Relaxed structures: AlB6N7

In AlB6N7, one B atom in 24 (site 3 of 3) was replaced by Si, Ga or In. All runs used one cell of 56 atoms, in which the atoms and the lattice relaxed.

AlB6N7 (C2), relaxed in r2SCAN:
{"group": "C2", "cell": {"a": 8.299, "b": 3.733, "c": 5.903, "beta": 98.32}, "sites": [["Al", "2b", 0, 0.5693, 0.5], ["B", "4c", 0.0735, 0.0721, 0.2049], ["B", "4c", 0.1439, 0.5798, 0.9336], ["B", "4c", 0.2153, 0.0635, 0.6484], ["N", "2a", 0, 0.3351, 0], ["N", "4c", 0.0756, 0.8491, 0.7388], ["N", "4c", 0.1566, 0.2869, 0.4181], ["N", "4c", 0.2145, 0.8213, 0.1425]]}
